Relaxed structures: HfSSe

One point defect at a time was put into HfSSe: S vacancy; Se vacancy. The perfect cell has 27 atoms. Its lattice was held, and the atoms relaxed.

A neutral S vacancy in HfSSe (P3m1), 27-atom cell, relaxed in PBE+D3(BJ) (GPAW):
{"group": "R3m", "cell": {"a": 10.979, "c": 17.739}, "sites": [["Hf", "9b", 0.2088, 0.4177, 0.0063], ["Hf", "9b", 0.2211, 0.1106, 0.6616], ["Hf", "9b", 0.2218, 0.4437, 0.6571], ["S", "3a", 0, 0, 0.5813], ["S", "3a", 0, 0, 0.9117], ["S", "18c", 0.0073, 0.3378, 0.9156], ["Se", "9b", 0.1041, 0.2082, 0.0918], ["Se", "9b", 0.1088, 0.2176, 0.4184], ["Se", "9b", 0.1096, 0.5548, 0.4195]]}
